Mg2CdZnO4 (R-3m)

The starting structure is that of Mg3ZnO4 (R-3m), with 1/3 of the Mg replaced by Cd in one ordered arrangement.

Method
Structure relaxed by PBEsol in the program Quantum ESPRESSO. Relaxed separately: the machine-learned potential SevenNet-0.

Computing times, on virtual CPUs of a shared server
Method | k-points | One run
PBEsol (Quantum ESPRESSO) | 9×9×9 | 2 min on 8 CPUs
SevenNet-0 | n/a | under 1 s on 1 CPU
One run is the wall time to compute the 8-atom cell from scratch, at fixed geometry with those k-points, plus any analysis of its bands, orbitals and charges, which differs between methods.

Structure
The crystal is trigonal, R-3m (No. 166, hexagonal axes), with a = 3.073 Å, c = 30.382 Å. Its sites are O 6c (0, 0, 0.1171), 6c (0, 0, 0.3738); Mg 6c (0, 0, 0.2541); Zn 3a (0, 0, 0); Cd 3b (0, 0, 1/2). Mg has 6 O at 2.11 to 2.13 Å; Zn has 6 O at 2.16 Å; Cd has 6 O at 2.33 Å.

Stability
At 0 K, SevenNet-0 finds no imaginary vibration in a supercell of 32 atoms.

Properties
Property | Method and value
Band gap (eV) | PBEsol gives 1.78
Formation energy (eV/atom) | PBEsol gives −1.966, SevenNet-0 gives −1.928
Volume per atom (Å³) | PBEsol gives 10.35, SevenNet-0 gives 10.78
Bulk modulus (GPa) | SevenNet-0 gives 154
Harmonic-mean electron mass (m_e) | PBEsol gives 0.253

In PBEsol the gap is direct; the valence edge is mainly O p.